Relaxed structures: InNa3O2

In InNa3O2, every O atom was replaced by S or Se. Each began in the structure of InNa3O2, and the atoms and the lattice relaxed within its symmetry.

InNa3S2 (Pmmm), unstable to distortion according to a learned potential, relaxed in LDA (GPAW):
{"group": "Pmmm", "cell": {"a": 3.85, "b": 5.085, "c": 7.917}, "sites": [["In", "1c", 0, 0, 0.5], ["Na", "1a", 0, 0, 0], ["Na", "2t", 0.5, 0.5, 0.2414], ["S", "1e", 0, 0.5, 0], ["S", "1g", 0, 0.5, 0.5]]}

InNa3S2 (Pmmm), unstable to distortion according to a learned potential, relaxed in PBEsol (VASP):
{"group": "Pmmm", "cell": {"a": 3.933, "b": 5.172, "c": 8.062}, "sites": [["In", "1c", 0, 0, 0.5], ["Na", "1a", 0, 0, 0], ["Na", "2t", 0.5, 0.5, 0.241], ["S", "1e", 0, 0.5, 0], ["S", "1g", 0, 0.5, 0.5]]}

InNa3Se2 (Pmmm), unstable to distortion according to a learned potential, relaxed in LDA (GPAW):
{"group": "Pmmm", "cell": {"a": 4.015, "b": 5.285, "c": 8.253}, "sites": [["In", "1c", 0, 0, 0.5], ["Na", "1a", 0, 0, 0], ["Na", "2t", 0.5, 0.5, 0.2412], ["Se", "1e", 0, 0.5, 0], ["Se", "1g", 0, 0.5, 0.5]]}

InNa3Se2 (Pmmm), unstable to distortion according to a learned potential, relaxed in PBEsol (VASP):
{"group": "Pmmm", "cell": {"a": 4.102, "b": 5.383, "c": 8.41}, "sites": [["In", "1c", 0, 0, 0.5], ["Na", "1a", 0, 0, 0], ["Na", "2t", 0.5, 0.5, 0.2411], ["Se", "1e", 0, 0.5, 0], ["Se", "1g", 0, 0.5, 0.5]]}
